Crystal record: Cd4SSe2Te (I-4)

This crystal was built from Zn4SSe2Te (I-4; itself made from ZnSe by substitution) by replacing Zn by Cd.

Method
Structure relaxed by PBEsol in our DFT code. Also run on that structure: the hybrid HSE06 (VASP). Relaxed separately: the machine-learned potential PET-OMat-S and r2SCAN (our DFT code).

Computing times, on virtual CPUs of a shared AMD EPYC server
Method | k-points | One run
PBEsol (our DFT code) | 6×6×6 | 58 s on 1 CPU
r2SCAN (our DFT code) | 6×6×6 | 74 s on 1 CPU
HSE06 (VASP) | 3×3×3 | not given
TPSSh (VASP) | 3×3×3 | not given
PET-OMat-S | n/a | under 1 s on 1 CPU
One run is the wall time to compute the 8-atom cell from scratch, at fixed geometry with those k-points, plus any analysis of its bands, orbitals and charges, which differs between methods.

Spin-orbit coupling is left out of the properties listed below, though the crystal holds Te. The formation energy's elemental references include the S8 molecule.

Properties
Property | PBEsol | HSE06 | PET-OMat-S | r2SCAN
Band gap (eV) | 0.54 | 1.59 | n/a | 1.08
Formation energy (eV/atom) | −0.527 | n/a | −0.576 | −0.714
Volume per atom (Å³) | 28.61 | n/a | 30.42 | 29.41
Bulk modulus (GPa) | 51 | n/a | 44 | 50
Harmonic-mean electron mass (m_e) | 0.058 | n/a | n/a | 0.103
Harmonic-mean hole mass (m_e) | 0.16 | n/a | n/a | 0.25
Shear modulus (GPa) | 15 | n/a | 15 | 15
Debye temperature from elasticity (K) | 182 | n/a | 181 | 182

In PBEsol the gap is direct; the valence edge is mainly Se p and Te p. The force field Stillinger-Weber disagrees on the Debye temperature from elasticity, giving 249 K.

Stability
At 0 K, PBEsol finds no imaginary vibration at the zone centre.

Structure
The crystal is tetragonal, I-4 (No. 82), with a = 6.122 Å, c = 12.212 Å. Its sites are S 2a (0, 0, 0); Cd 8g (0.247, 0.268, 0.3825); Se 2c (0, 1/2, 1/4), 2b (0, 0, 1/2); Te 2d (1/2, 0, 1/4). Cd has 1 S at 2.54, 2 Se at 2.63 to 2.65 and 1 Te at 2.78 Å.